BaSr2Bi2O6 (I4/mmm)

This crystal was modelled from BaSr2Sc2O6 (I4/mmm) by replacing Sc by Bi.

Method
We optimised the atoms and lattice with plane-wave HSE06 in our DFT code, keeping the symmetry. We then ran G0W0@r2SCAN (VASP) and the hybrid CAM-B3LYP+SOC (our DFT code) on the result. For comparison we relaxed it with r2SCAN (our DFT code).

Computing times, on virtual CPUs of a shared AMD EPYC server
Method | k-points | One run
HSE06 (our DFT code) | 6×6×6 | 46 s on 6 CPUs
r2SCAN (our DFT code) | 6×6×6 | 59 s on 1 CPU
r2SCAN+D3(BJ)-ATM (our DFT code) | 6×6×6 | 37 s on 1 CPU
SCAN+rVV10 (VASP) | 6×6×6 | not given
CAM-B3LYP+SOC (our DFT code) | 3×3×3 | 5.1 min on 2 CPUs
G0W0@r2SCAN (VASP) | 4×4×4 | not given
One run is the wall time to compute the 11-atom cell from scratch, at fixed geometry with those k-points, plus any analysis of its bands, orbitals and charges, which differs between methods.

A machine-learned potential finds that this structure, once disturbed, distorts and gains at least 75 meV per atom. The G0W0@r2SCAN k-mesh misses a band edge, which was reached by a step of 0.23 eV along the r2SCAN bands. CAM-B3LYP is a long-range-corrected hybrid that was made for molecules, and leaves out a solid's screening. CAM-B3LYP typically makes a semiconductor's gap 2.5 eV too wide.

Structure
data_BaSr2Bi2O6
_symmetry_space_group_name_H-M 'I4/mmm'
_symmetry_Int_Tables_number 139
_cell_length_a 4.524
_cell_length_b 4.524
_cell_length_c 19.694
_cell_angle_alpha 90
_cell_angle_beta 90
_cell_angle_gamma 90
loop_
_atom_site_label
_atom_site_fract_x
_atom_site_fract_y
_atom_site_fract_z
O1 0 0 0.2986
O2 0 0.5 0.0986
Bi1 0 0 0.4026
Sr1 0 0 0.1813
Ba1 0 0 0

Stability
At 0 K, PBEsol in our DFT code finds it unstable, with imaginary vibration at the zone centre (down to 74i cm⁻¹).

Properties
Property | Method and value
Band gap (eV) | HSE06 gives 1.22, G0W0@r2SCAN gives 1.33, r2SCAN gives 0.84, CAM-B3LYP+SOC gives 3.42
Formation energy (eV/atom) | HSE06 gives −1.944, r2SCAN gives −2.141
Volume per atom (Å³) | HSE06 gives 18.32, r2SCAN gives 18.39
Harmonic-mean electron mass (m_e) | HSE06 gives 0.563, r2SCAN gives 0.588
Harmonic-mean hole mass (m_e) | HSE06 gives 0.27, r2SCAN gives 0.28

In HSE06 the gap is indirect.